Crystal record: Ca5NiCu4 (P21/m)

The starting structure is that of CaCu (P21/m), with the Cu on one of its sites replaced by Ni.

Method
VASP relaxed the atoms and the lattice in PBE, with PBE PAW potentials (Ca_pv, Ni_pv, Cu), a 520 eV cutoff, Gaussian smearing of 0.1 eV and 5×6×2 k-points along the computed cell's own vectors. The spins are collinear and spin–orbit coupling is left out, so no moment has an orbital part. An atom's moment is the part within a sphere round it, so the atoms' moments needn't add up to the cell's.

Computing times, on virtual CPUs of a shared Intel Xeon server
Method | k-points | Work | Runs | Total CPU time
PBE (VASP) | 5×6×2 | 1 cell of 20 atoms, relaxed | 6 | 18 h
A total includes any relaxation, mostly from another method's geometry, and further runs for band edges, spin states, other properties or references, whose cells and meshes can differ.

The PBE formation energy is against the pure elements, each relaxed by the same method, and has no fitted corrections. In a test on known compounds, such values lay typically 0.05 eV per atom from measured enthalpies, and over 0.18 in one case of ten. It doesn't show whether the crystal is stable against other compounds.

Structure
The crystal is monoclinic, P21/m (No. 11), with a = 5.830 Å, b = 4.149 Å, c = 19.554 Å, β = 94.6°. These and the sites are of the conventional cell, and the computed one has 20 atoms.

Element | Site | Position | Spin moment in PBE (μB)
Ca | 2e | 0.3485, 1/4, 0.8771 | 0.00
Ca | 2e | 0.5494, 1/4, 0.6723 | 0.00
Ca | 2e | 0.2404, 1/4, 0.4719 | 0.00
Ca | 2e | 0.9353, 1/4, 0.2698 | 0.00
Ca | 2e | 0.1471, 1/4, 0.0675 | 0.00
Ni | 2e | 0.5927, 1/4, 0.0101 | 0.01
Cu | 2e | 0.1844, 3/4, 0.1866 | 0.00
Cu | 2e | 0.0469, 1/4, 0.6130 | 0.00
Cu | 2e | 0.7405, 1/4, 0.4116 | 0.00
Cu | 2e | 0.4060, 1/4, 0.2113 | 0.00

Results
Property | Method and value
Net spin moment of the 20-atom cell | PBE gives 0.01 μB
Formation energy | PBE gives −0.153 eV/atom
Volume | PBE gives 23.57 Å³ per atom

In PBE the state given has no atom with a moment of 0.1 μB or more, and no gap or one of under 0.1 eV. Its spins started with sizes of 1.5 μB on Ni. The crystal was first relaxed from a start with parallel spins, and one other pattern of signs was then tried at that geometry. That ended with much the same moments as the first. An order that wasn't tried may lie lower. The relaxation kept the symmetry of the atoms and their starting spins. Any distortions of under 0.02 Å were then averaged out.